Relaxed structures: NbAs

Biaxial strain was applied to NbAs in the (110) plane. Positive strain is tensile. The atoms and the rest of the lattice relaxed, so that the only stress is the imposed one.

NbAs (I41md), relaxed in vdW-DF3-opt2 (Quantum ESPRESSO):
{"group": "I4_1md", "cell": {"a": 3.449, "c": 11.708}, "sites": [["As", "4a", 0, 0, 0.333], ["Nb", "4a", 0, 0, 0.751]]}

NbAs (I41md), relaxed in r2SCAN+rVV10 (VASP):
{"group": "I4_1md", "cell": {"a": 3.461, "c": 11.783}, "sites": [["As", "4a", 0, 0, 0.3331], ["Nb", "4a", 0, 0, 0.7509]]}

NbAs (I41md), -2% biaxial strain in the (110) plane, relaxed in r2SCAN (our DFT code):
{"group": "Fdd2", "cell": {"a": 4.79, "b": 4.931, "c": 11.55}, "sites": [["As", "8a", 0, 0, 0.5828], ["Nb", "8a", 0, 0, 0.0012]]}

NbAs (I41md), -2% biaxial strain in the (110) plane, relaxed in LDA (our DFT code):
{"group": "Fdd2", "cell": {"a": 4.737, "b": 4.875, "c": 11.298}, "sites": [["As", "8a", 0, 0, 0.5823], ["Nb", "8a", 0, 0, 0.0017]]}

NbAs (I41md), -2% biaxial strain in the (110) plane, relaxed in vdW-DF3-opt2 (Quantum ESPRESSO):
{"group": "Fdd2", "cell": {"a": 4.78, "b": 4.92, "c": 11.474}, "sites": [["As", "8a", 0, 0, 0.5826], ["Nb", "8a", 0, 0, 0.0014]]}

NbAs (I41md), -2% biaxial strain in the (110) plane, relaxed in r2SCAN+rVV10 (VASP):
{"group": "Fdd2", "cell": {"a": 4.797, "b": 4.941, "c": 11.548}, "sites": [["As", "8a", 0, 0, 0.5827], ["Nb", "8a", 0, 0, 0.0013]]}

NbAs (I41md), -2% biaxial strain in the (110) plane, relaxed in HISS (our DFT code):
{"group": "Fdd2", "cell": {"a": 4.752, "b": 4.89, "c": 11.389}, "sites": [["As", "8a", 0, 0, 0.5827], ["Nb", "8a", 0, 0, 0.0013]]}

NbAs (I41md), -1% biaxial strain in the (110) plane, relaxed in r2SCAN (our DFT code):
{"group": "Fdd2", "cell": {"a": 4.839, "b": 4.908, "c": 11.667}, "sites": [["As", "8a", 0, 0, 0.583], ["Nb", "8a", 0, 0, 0.001]]}

NbAs (I41md), -1% biaxial strain in the (110) plane, relaxed in LDA (our DFT code):
{"group": "Fdd2", "cell": {"a": 4.786, "b": 4.854, "c": 11.414}, "sites": [["As", "8a", 0, 0, 0.5825], ["Nb", "8a", 0, 0, 0.0015]]}

NbAs (I41md), -1% biaxial strain in the (110) plane, relaxed in vdW-DF3-opt2 (Quantum ESPRESSO):
{"group": "Fdd2", "cell": {"a": 4.829, "b": 4.899, "c": 11.591}, "sites": [["As", "8a", 0, 0, 0.5827], ["Nb", "8a", 0, 0, 0.0013]]}

NbAs (I41md), -1% biaxial strain in the (110) plane, relaxed in r2SCAN+rVV10 (VASP):
{"group": "Fdd2", "cell": {"a": 4.846, "b": 4.918, "c": 11.665}, "sites": [["As", "8a", 0, 0, 0.5829], ["Nb", "8a", 0, 0, 0.0011]]}

NbAs (I41md), -1% biaxial strain in the (110) plane, relaxed in HISS (our DFT code):
{"group": "Fdd2", "cell": {"a": 4.801, "b": 4.869, "c": 11.506}, "sites": [["As", "8a", 0, 0, 0.5829], ["Nb", "8a", 0, 0, 0.0011]]}

NbAs (I41md), +1% biaxial strain in the (110) plane, relaxed in r2SCAN (our DFT code):
{"group": "Fdd2", "cell": {"a": 4.868, "b": 4.936, "c": 11.903}, "sites": [["As", "8a", 0, 0, 0.6666], ["Nb", "8a", 0, 0, 0.2494]]}

NbAs (I41md), +1% biaxial strain in the (110) plane, relaxed in LDA (our DFT code):
{"group": "Fdd2", "cell": {"a": 4.813, "b": 4.882, "c": 11.644}, "sites": [["As", "8a", 0, 0, 0.667], ["Nb", "8a", 0, 0, 0.249]]}

NbAs (I41md), +1% biaxial strain in the (110) plane, relaxed in vdW-DF3-opt2 (Quantum ESPRESSO):
{"group": "Fdd2", "cell": {"a": 4.86, "b": 4.927, "c": 11.825}, "sites": [["As", "8a", 0, 0, 0.6668], ["Nb", "8a", 0, 0, 0.2492]]}

NbAs (I41md), +1% biaxial strain in the (110) plane, relaxed in r2SCAN+rVV10 (VASP):
{"group": "Fdd2", "cell": {"a": 4.875, "b": 4.944, "c": 11.901}, "sites": [["As", "8a", 0, 0, 0.6667], ["Nb", "8a", 0, 0, 0.2493]]}

NbAs (I41md), +1% biaxial strain in the (110) plane, relaxed in HISS (our DFT code):
{"group": "Fdd2", "cell": {"a": 4.831, "b": 4.897, "c": 11.738}, "sites": [["As", "8a", 0, 0, 0.6667], ["Nb", "8a", 0, 0, 0.2493]]}

NbAs (I41md), +2% biaxial strain in the (110) plane, relaxed in r2SCAN (our DFT code):
{"group": "Fdd2", "cell": {"a": 4.848, "b": 4.985, "c": 12.021}, "sites": [["As", "8a", 0, 0, 0.6664], ["Nb", "8a", 0, 0, 0.2496]]}

NbAs (I41md), +2% biaxial strain in the (110) plane, relaxed in LDA (our DFT code):
{"group": "Fdd2", "cell": {"a": 4.795, "b": 4.931, "c": 11.76}, "sites": [["As", "8a", 0, 0, 0.6668], ["Nb", "8a", 0, 0, 0.2492]]}

NbAs (I41md), +2% biaxial strain in the (110) plane, relaxed in vdW-DF3-opt2 (Quantum ESPRESSO):
{"group": "Fdd2", "cell": {"a": 4.842, "b": 4.976, "c": 11.943}, "sites": [["As", "8a", 0, 0, 0.6666], ["Nb", "8a", 0, 0, 0.2494]]}

NbAs (I41md), +2% biaxial strain in the (110) plane, relaxed in r2SCAN+rVV10 (VASP):
{"group": "Fdd2", "cell": {"a": 4.856, "b": 4.993, "c": 12.019}, "sites": [["As", "8a", 0, 0, 0.6665], ["Nb", "8a", 0, 0, 0.2495]]}

NbAs (I41md), +2% biaxial strain in the (110) plane, relaxed in HISS (our DFT code):
{"group": "Fdd2", "cell": {"a": 4.812, "b": 4.946, "c": 11.854}, "sites": [["As", "8a", 0, 0, 0.6665], ["Nb", "8a", 0, 0, 0.2495]]}

NbAs (I41md), +2% biaxial strain in the (110) plane, other dimensions held, relaxed in r2SCAN (our DFT code):
{"group": "Fdd2", "cell": {"a": 4.888, "b": 4.985, "c": 12.021}, "sites": [["As", "8a", 0, 0, 0.6665], ["Nb", "8a", 0, 0, 0.2495]]}

NbAs (I41md), +2% biaxial strain in the (110) plane, other dimensions held, relaxed in LDA (our DFT code):
{"group": "Fdd2", "cell": {"a": 4.834, "b": 4.931, "c": 11.76}, "sites": [["As", "8a", 0, 0, 0.6669], ["Nb", "8a", 0, 0, 0.2491]]}

NbAs (I41md), +2% biaxial strain in the (110) plane, other dimensions held, relaxed in vdW-DF3-opt2 (Quantum ESPRESSO):
{"group": "Fdd2", "cell": {"a": 4.878, "b": 4.976, "c": 11.943}, "sites": [["As", "8a", 0, 0, 0.6667], ["Nb", "8a", 0, 0, 0.2493]]}

NbAs (I41md), +2% biaxial strain in the (110) plane, other dimensions held, relaxed in r2SCAN+rVV10 (VASP):
{"group": "Fdd2", "cell": {"a": 4.895, "b": 4.993, "c": 12.019}, "sites": [["As", "8a", 0, 0, 0.6666], ["Nb", "8a", 0, 0, 0.2494]]}

NbAs (I41md), +2% biaxial strain in the (110) plane, other dimensions held, relaxed in HISS (our DFT code):
{"group": "Fdd2", "cell": {"a": 4.849, "b": 4.946, "c": 11.854}, "sites": [["As", "8a", 0, 0, 0.6666], ["Nb", "8a", 0, 0, 0.2494]]}
